Relaxed structures: Al3BNP3

In Al3BNP3, a fraction x of the Al atoms was replaced by In. Every composition used one cell of 8 atoms with 3 of these sites, and the atoms and the lattice relaxed.

Al2InBNP3 (Cm), relaxed in PBEsol:
{"group": "Cm", "cell": {"a": 11.766, "b": 3.595, "c": 6.337, "beta": 98.13}, "sites": [["Al", "2a", 0.2471, 0.5, 0.2669], ["Al", "2a", 0.2721, 0, 0.7219], ["B", "2a", 0.4909, 0, 0.5497], ["In", "2a", 0.4899, 0.5, 0.967], ["N", "2a", 0.435, 0, 0.754], ["P", "2a", 0.164, 0.5, 0.5714], ["P", "2a", 0.205, 0, 0.0472], ["P", "2a", 0.4459, 0.5, 0.3719]]}

Al2InBNP3 (Cm), relaxed in HSE06:
{"group": "Cm", "cell": {"a": 11.766, "b": 3.605, "c": 6.338, "beta": 98.01}, "sites": [["Al", "2a", 0.2473, 0.5, 0.2663], ["Al", "2a", 0.2719, 0, 0.7232], ["B", "2a", 0.4907, 0, 0.5498], ["In", "2a", 0.4903, 0.5, 0.9652], ["N", "2a", 0.4346, 0, 0.7551], ["P", "2a", 0.1649, 0.5, 0.5714], ["P", "2a", 0.2048, 0, 0.0486], ["P", "2a", 0.4455, 0.5, 0.3704]]}

AlIn2BNP3 (Cm), relaxed in PBEsol:
{"group": "Cm", "cell": {"a": 11.923, "b": 3.662, "c": 6.538, "beta": 97.88}, "sites": [["Al", "2a", 0.272, 0, 0.7226], ["B", "2a", 0.4925, 0, 0.5552], ["In", "2a", 0.2471, 0.5, 0.2717], ["In", "2a", 0.4869, 0.5, 0.9583], ["N", "2a", 0.4323, 0, 0.7467], ["P", "2a", 0.1636, 0.5, 0.5913], ["P", "2a", 0.1984, 0, 0.0294], ["P", "2a", 0.457, 0.5, 0.3747]]}

AlIn2BNP3 (Cm), relaxed in HSE06:
{"group": "Cm", "cell": {"a": 11.922, "b": 3.682, "c": 6.543, "beta": 97.76}, "sites": [["Al", "2a", 0.2716, 0, 0.7235], ["B", "2a", 0.4925, 0, 0.5563], ["In", "2a", 0.2468, 0.5, 0.2699], ["In", "2a", 0.4877, 0.5, 0.9567], ["N", "2a", 0.4321, 0, 0.749], ["P", "2a", 0.1647, 0.5, 0.5906], ["P", "2a", 0.1984, 0, 0.0303], ["P", "2a", 0.4563, 0.5, 0.3737]]}

In3BNP3 (Cm), relaxed in r2SCAN:
{"group": "Cm", "cell": {"a": 12.464, "b": 3.801, "c": 6.653, "beta": 97.73}, "sites": [["B", "2a", 0.493, 0, 0.5599], ["In", "2a", 0.25, 0.5, 0.267], ["In", "2a", 0.2676, 0, 0.7193], ["In", "2a", 0.4929, 0.5, 0.9596], ["N", "2a", 0.445, 0, 0.7562], ["P", "2a", 0.1549, 0.5, 0.5675], ["P", "2a", 0.1949, 0, 0.0461], ["P", "2a", 0.4517, 0.5, 0.3745]]}

In3BNP3 (Cm), relaxed in PBEsol:
{"group": "Cm", "cell": {"a": 12.441, "b": 3.748, "c": 6.635, "beta": 97.74}, "sites": [["B", "2a", 0.492, 0, 0.5574], ["In", "2a", 0.2512, 0.5, 0.2695], ["In", "2a", 0.2683, 0, 0.7195], ["In", "2a", 0.4924, 0.5, 0.9592], ["N", "2a", 0.4449, 0, 0.7558], ["P", "2a", 0.1534, 0.5, 0.5667], ["P", "2a", 0.1947, 0, 0.0449], ["P", "2a", 0.4532, 0.5, 0.377]]}

In3BNP3 (Cm), relaxed in HSE06:
{"group": "Cm", "cell": {"a": 12.449, "b": 3.779, "c": 6.635, "beta": 97.65}, "sites": [["B", "2a", 0.4923, 0, 0.559], ["In", "2a", 0.2502, 0.5, 0.2676], ["In", "2a", 0.2679, 0, 0.7192], ["In", "2a", 0.4934, 0.5, 0.9583], ["N", "2a", 0.4448, 0, 0.7575], ["P", "2a", 0.1546, 0.5, 0.5674], ["P", "2a", 0.1949, 0, 0.0457], ["P", "2a", 0.4519, 0.5, 0.3753]]}
